Relaxed structures: LaB2C2

Biaxial strain was applied to LaB2C2 in the (001) plane. Positive strain is tensile. The atoms and the rest of the lattice relaxed, so that the only stress is the imposed one.

LaB2C2 (P4/mbm), relaxed in PBE (VASP):
{"group": "P4/mbm", "cell": {"a": 5.402, "c": 3.983}, "sites": [["B", "4h", 0.1379, 0.3621, 0.5], ["C", "4h", 0.1609, 0.6609, 0.5], ["La", "2a", 0, 0, 0]]}

LaB2C2 (P4/mbm), -1% biaxial strain in the (001) plane, relaxed in PBE (VASP):
{"group": "P4/mbm", "cell": {"a": 5.348, "c": 4.001}, "sites": [["B", "4h", 0.1376, 0.3624, 0.5], ["C", "4h", 0.1613, 0.6613, 0.5], ["La", "2a", 0, 0, 0]]}

LaB2C2 (P4/mbm), +1% biaxial strain in the (001) plane, relaxed in PBE (VASP):
{"group": "P4/mbm", "cell": {"a": 5.456, "c": 3.965}, "sites": [["B", "4h", 0.1382, 0.3618, 0.5], ["C", "4h", 0.1606, 0.6606, 0.5], ["La", "2a", 0, 0, 0]]}

LaB2C2 (P4/mbm), +2% biaxial strain in the (001) plane, relaxed in PBE (VASP):
{"group": "P4/mbm", "cell": {"a": 5.51, "c": 3.946}, "sites": [["B", "4h", 0.1384, 0.3616, 0.5], ["C", "4h", 0.1603, 0.6603, 0.5], ["La", "2a", 0, 0, 0]]}

LaB2C2 (P4/mbm), +2% biaxial strain in the (001) plane, other dimensions held, relaxed in PBE (VASP):
{"group": "P4/mbm", "cell": {"a": 5.51, "c": 3.983}, "sites": [["B", "4h", 0.1386, 0.3614, 0.5], ["C", "4h", 0.1602, 0.6602, 0.5], ["La", "2a", 0, 0, 0]]}
